Crystal record: Ni3Ag5Au4In4 (P-43m)

This crystal was modelled from Ni2AuIn (Fm-3m) by replacing 62.5% of the Ni by Ag in an ordered pattern.

Method
We optimised the atoms and lattice with plane-wave r2SCAN in VASP, keeping the symmetry. For comparison we relaxed it with PBEsol (VASP).

Computing times, on virtual CPUs of a shared Intel Xeon server
Method | k-points | One run
r2SCAN (VASP) | 6×6×6 | not given
PBEsol (VASP) | 6×6×6 | not given
v2-sregTM (VASP) | 6×6×6 | not given
TPSS (VASP) | 6×6×6 | not given
HSE06 (VASP) | 6×6×6 | not given
PBEsol+DMFT (w2dynamics) | 6×6×6 | 11 min on 8 CPUs
One run is the wall time to compute the 16-atom cell from scratch, at fixed geometry with those k-points, plus any analysis of its bands, orbitals and charges, which differs between methods. HSE06 (VASP) takes its exact exchange from every second k-point along each axis. DMFT's k-points and times are for primitive cells, which can have fewer atoms, and one run covers its bands and all the iterations of its loop.

A machine-learned potential finds that this structure, once disturbed, distorts and gains at least 13 meV per atom. The properties listed below are for a state with no moment on Ni. Optical values are for the mean permittivity over polarisations, from direct transitions, broadened by 0.1 eV or more, and lack excitons, local fields and phonons. They have a k-mesh of their own (8×8×8), which can leave them a few per cent off. Free electrons have Gaussian fillings of 0.2 eV here, and an assumed damping of 0.1 eV. In tests on known metals, the reflectance of orange or red light was typically 5 points off, but up to 30 in coloured ones such as copper and gold.

Properties
Formation energy (eV/atom): r2SCAN gives −0.020, PBEsol gives −0.042
Volume per atom (Å³): r2SCAN gives 16.89, PBEsol gives 16.44
Reflectance at 589 nm (%): r2SCAN gives 58.7, PBEsol gives 58.1
Refractive index at 589 nm: r2SCAN gives 2.32, PBEsol gives 2.28

It has no band gap in r2SCAN. It has none in HSE06 either. Dynamical mean-field theory (PBEsol+DMFT in w2dynamics; U = 8.5 eV and J = 0.93 eV on Ni d) describes the paramagnet at 600 K. Such results depend on U and J. The paramagnet is a Fermi liquid. It has a mass enhancement of 1.3 and no large unscreened d moment.

Stability
At 0 K, the machine-learned potential MACE-MPA-0 finds a vibration that is very soft or unstable.

Structure
The crystal is cubic (P-43m). Its primitive cell in extended XYZ format, in Å:
16
Lattice="0 -6.4655 0 -6.4655 0 0 0 0 -6.4655" pbc="T T T"
Ag -4.849 -4.849 -4.849
Ag -1.616 -4.849 -1.616
Ag -4.849 -1.616 -1.616
Ag -1.616 -1.616 -4.849
Ag -1.616 -4.849 -4.849
Ni -1.616 -1.616 -1.616
Ni -4.849 -1.616 -4.849
Ni -4.849 -4.849 -1.616
In -3.28 -3.186 -3.186
In -6.418 -3.186 -0.047
In -3.28 -0.047 -0.047
In -6.418 -0.047 -3.186
Au -6.431 -0.035 -0.035
Au -3.267 -0.035 -3.198
Au -6.431 -3.198 -3.198
Au -3.267 -3.198 -0.035